Relaxed structures: CaMg5La2

One point defect at a time was put into CaMg5La2: Mg vacancy (next to 4 Ca and 8 Mg); La-on-Ca antisite; La vacancy. The perfect cell has 32 atoms. Its lattice was held, and the atoms relaxed.

CaMg5La2 (C2/m), relaxed in r2SCAN:
{"group": "C2/m", "cell": {"a": 7.262, "b": 7.262, "c": 9.475, "beta": 112.53}, "sites": [["Ca", "2a", 0, 0, 0], ["La", "4i", 0.2392, 0.5, 0.4794], ["Mg", "2b", 0, 0.5, 0], ["Mg", "8j", 0.1359, 0.25, 0.7716]]}

CaMg5La2 (C2/m), relaxed in PBEsol:
{"group": "C2/m", "cell": {"a": 7.019, "b": 7.019, "c": 9.666, "beta": 111.29}, "sites": [["Ca", "2a", 0, 0, 0], ["La", "4i", 0.2423, 0.5, 0.4852], ["Mg", "2b", 0, 0.5, 0], ["Mg", "8j", 0.1333, 0.2498, 0.7666]]}

A neutral Mg vacancy (next to 4 Ca and 8 Mg) in CaMg5La2 (C2/m), 32-atom cell, relaxed in r2SCAN:
{"group": "C2/m", "cell": {"a": 14.524, "b": 14.524, "c": 9.475, "beta": 112.53}, "sites": [["Ca", "4g", 0, 0.2534, 0], ["Ca", "4i", 0.2488, 0.5, 0.0005], ["La", "4i", 0.1118, 0, 0.4927], ["La", "4i", 0.1174, 0.5, 0.4793], ["La", "8j", 0.1247, 0.2487, 0.5198], ["Mg", "2b", 0, 0.5, 0], ["Mg", "4e", 0.25, 0.25, 0], ["Mg", "8j", 0.066, 0.1249, 0.7755], ["Mg", "8j", 0.0679, 0.3761, 0.7726], ["Mg", "8j", 0.1817, 0.1236, 0.2354], ["Mg", "8j", 0.1825, 0.375, 0.232]]}

A neutral Mg vacancy (next to 4 Ca and 8 Mg) in CaMg5La2 (C2/m), 32-atom cell, relaxed in PBEsol:
{"group": "C2/m", "cell": {"a": 14.038, "b": 14.038, "c": 9.666, "beta": 111.29}, "sites": [["Ca", "4g", 0, 0.2474, 0], ["Ca", "4i", 0.2468, 0, 0.9981], ["La", "4i", 0.1217, 0.5, 0.4837], ["La", "4i", 0.1227, 0, 0.4949], ["La", "8j", 0.1284, 0.2493, 0.5149], ["Mg", "2b", 0, 0.5, 0], ["Mg", "4e", 0.25, 0.25, 0], ["Mg", "8j", 0.0628, 0.1246, 0.7618], ["Mg", "8j", 0.0672, 0.3756, 0.7683], ["Mg", "8j", 0.1815, 0.3742, 0.2313], ["Mg", "8j", 0.1838, 0.1232, 0.2393]]}

A neutral La-on-Ca antisite in CaMg5La2 (C2/m), 32-atom cell, relaxed in r2SCAN:
{"group": "C2/m", "cell": {"a": 14.524, "b": 14.524, "c": 9.475, "beta": 112.53}, "sites": [["Ca", "2b", 0, 0.5, 0], ["Ca", "4e", 0.25, 0.25, 0], ["La", "2a", 0, 0, 0], ["La", "4i", 0.1294, 0, 0.5213], ["La", "4i", 0.1309, 0.5, 0.5224], ["La", "8j", 0.1192, 0.2491, 0.4763], ["Mg", "4g", 0, 0.2496, 0], ["Mg", "4i", 0.2495, 0, 0.9996], ["Mg", "8j", 0.0673, 0.376, 0.7717], ["Mg", "8j", 0.0694, 0.1264, 0.7699], ["Mg", "8j", 0.1817, 0.3761, 0.2287], ["Mg", "8j", 0.1846, 0.1263, 0.2299]]}

A neutral La-on-Ca antisite in CaMg5La2 (C2/m), 32-atom cell, relaxed in PBEsol:
{"group": "C2/m", "cell": {"a": 14.038, "b": 14.038, "c": 9.666, "beta": 111.29}, "sites": [["Ca", "2b", 0, 0.5, 0], ["Ca", "4e", 0.25, 0.25, 0], ["La", "2a", 0, 0, 0], ["La", "4i", 0.1281, 0, 0.5143], ["La", "4i", 0.1298, 0.5, 0.5157], ["La", "8j", 0.1203, 0.249, 0.4827], ["Mg", "4g", 0, 0.2499, 0], ["Mg", "4i", 0.2499, 0.5, 0.9998], ["Mg", "8j", 0.066, 0.3762, 0.7664], ["Mg", "8j", 0.0682, 0.1257, 0.7659], ["Mg", "8j", 0.1827, 0.3762, 0.2335], ["Mg", "8j", 0.1852, 0.126, 0.2343]]}

A neutral La vacancy in CaMg5La2 (C2/m), 32-atom cell, relaxed in r2SCAN:
31
Lattice="-2.5675 -2.5675 8.7517 10.2701 0 0 0 10.2701 0" pbc="T T T"
Mg 2.551 2.551 0.02
Ca 10.213 5.158 0.103
Mg 7.717 7.717 0.116
Ca 5.158 10.213 0.103
Mg 5.108 2.629 1.944
Mg 2.629 5.108 1.944
Mg 2.507 -0.004 2.027
Mg 7.755 -0.001 2.019
Mg -0.004 2.507 2.027
Mg -0.001 7.755 2.019
Mg 7.591 5.194 2.084
Mg 5.194 7.591 2.084
La 7.645 2.533 4.162
La 2.596 2.596 4.205
La 2.533 7.645 4.162
La 7.799 7.799 4.313
La -0.088 -0.088 4.596
La 5.155 0.082 4.606
La 0.082 5.155 4.606
Mg 5.19 2.795 6.64
Mg 7.586 5.088 6.648
Mg 2.795 5.19 6.64
Mg 5.088 7.586 6.648
Mg 2.529 -0.123 6.729
Mg -0.123 2.529 6.729
Mg 7.694 0.085 6.812
Mg 0.085 7.694 6.812
Ca 2.573 2.573 8.559
Mg 5.111 0.018 8.748
Mg 0.018 5.111 8.748
Ca 7.692 7.692 8.67

A neutral La vacancy in CaMg5La2 (C2/m), 32-atom cell, relaxed in PBEsol:
31
Lattice="-2.4817 -2.4817 9.0063 9.9267 0 0 0 9.9267 0" pbc="T T T"
Mg 2.481 2.481 0.025
Ca 9.913 9.913 0.019
Mg 7.445 7.445 0.13
Mg 2.488 -0.004 2.118
Mg 7.433 0.022 2.146
Mg -0.004 2.488 2.118
Mg 4.975 2.488 2.075
Mg 2.488 4.975 2.075
Mg 7.421 4.952 2.112
Mg 0.022 7.433 2.146
Mg 4.952 7.421 2.112
La 2.498 2.498 4.358
La 7.442 2.493 4.376
La 2.493 7.442 4.376
La 7.444 7.444 4.384
La -0.004 -0.004 4.681
La 4.957 0.005 4.69
La 0.005 4.957 4.69
Mg 4.97 2.636 6.822
Mg 2.636 4.97 6.822
Mg 7.312 4.968 6.848
Mg 4.968 7.312 6.848
Mg 2.453 -0.015 6.896
Mg 7.468 -0.009 6.916
Mg -0.015 2.453 6.896
Mg -0.009 7.468 6.916
Ca 2.493 2.493 8.935
Mg 4.959 0.001 8.978
Ca 7.425 2.492 8.994
Mg 0.001 4.959 8.978
Ca 2.492 7.425 8.994
